Relaxed structures: InGaPAs

In InGaPAs, one In atom in 7 was replaced by Mg or Ge. All runs used one cell of 28 atoms, in which the atoms and the lattice relaxed.

Mg substituting for In in InGaPAs (R3m), 1 in 7, relaxed in PBE (VASP):
{"group": "R3", "cell": {"a": 10.905, "c": 20.356}, "sites": [["As", "3a", 0, 0, 0.0871], ["As", "9b", 0.0491, 0.8101, 0.7522], ["As", "9b", 0.1431, 0.4283, 0.085], ["Ga", "3a", 0, 0, 0.7116], ["Ga", "9b", 0.0482, 0.8086, 0.3769], ["Ga", "9b", 0.1454, 0.4325, 0.7107], ["In", "9b", 0.0473, 0.8069, 0.8837], ["In", "9b", 0.1444, 0.4264, 0.2165], ["Mg", "3a", 0, 0, 0.2161], ["P", "3a", 0, 0, 0.5946], ["P", "9b", 0.0466, 0.8127, 0.2611], ["P", "9b", 0.1418, 0.4279, 0.594]]}

Ge substituting for In in InGaPAs (R3m), 1 in 7, spin-polarized, relaxed in PBE (VASP):
{"group": "R3", "cell": {"a": 10.927, "c": 20.266}, "sites": [["As", "3a", 0, 0, 0.0886], ["As", "9b", 0.0456, 0.8079, 0.7501], ["As", "9b", 0.1421, 0.4276, 0.0849], ["Ga", "3a", 0, 0, 0.7115], ["Ga", "9b", 0.0467, 0.8123, 0.3785], ["Ga", "9b", 0.1437, 0.4282, 0.7128], ["Ge", "3a", 0, 0, 0.2171], ["In", "9b", 0.0522, 0.8114, 0.882], ["In", "9b", 0.1411, 0.4258, 0.2166], ["P", "3a", 0, 0, 0.5939], ["P", "9b", 0.0444, 0.8191, 0.2597], ["P", "9b", 0.1464, 0.4285, 0.595]]}
